Relaxed structures: SrCuP

In SrCuP, every Sr atom was replaced by Ca, Ba or Eu. Each began in the structure of SrCuP, and the atoms and the lattice relaxed within its symmetry.

CaCuP (P63/mmc), relaxed in PBE (VASP):
{"group": "P6_3/mmc", "cell": {"a": 4.042, "c": 7.931}, "sites": [["Ca", "2a", 0, 0, 0], ["Cu", "2d", "1/3", "2/3", 0.75], ["P", "2c", "1/3", "2/3", 0.25]]}

BaCuP (P63/mmc), relaxed in PBE (VASP):
{"group": "P6_3/mmc", "cell": {"a": 4.216, "c": 9.2}, "sites": [["Ba", "2a", 0, 0, 0], ["Cu", "2d", "1/3", "2/3", 0.75], ["P", "2c", "1/3", "2/3", 0.25]]}

EuCuP (P63/mmc), spin-polarized, relaxed in PBE (VASP):
{"group": "P6_3/mmc", "cell": {"a": 4.052, "c": 8.212}, "sites": [["Cu", "2d", "1/3", "2/3", 0.75], ["Eu", "2a", 0, 0, 0], ["P", "2c", "1/3", "2/3", 0.25]]}

BaCuP (P63/mmc), held on the lattice of SrCuP, relaxed in PBE (VASP):
{"group": "P6_3/mmc", "cell": {"a": 4.133, "c": 8.557}, "sites": [["Ba", "2a", 0, 0, 0], ["Cu", "2d", "1/3", "2/3", 0.75], ["P", "2c", "1/3", "2/3", 0.25]]}
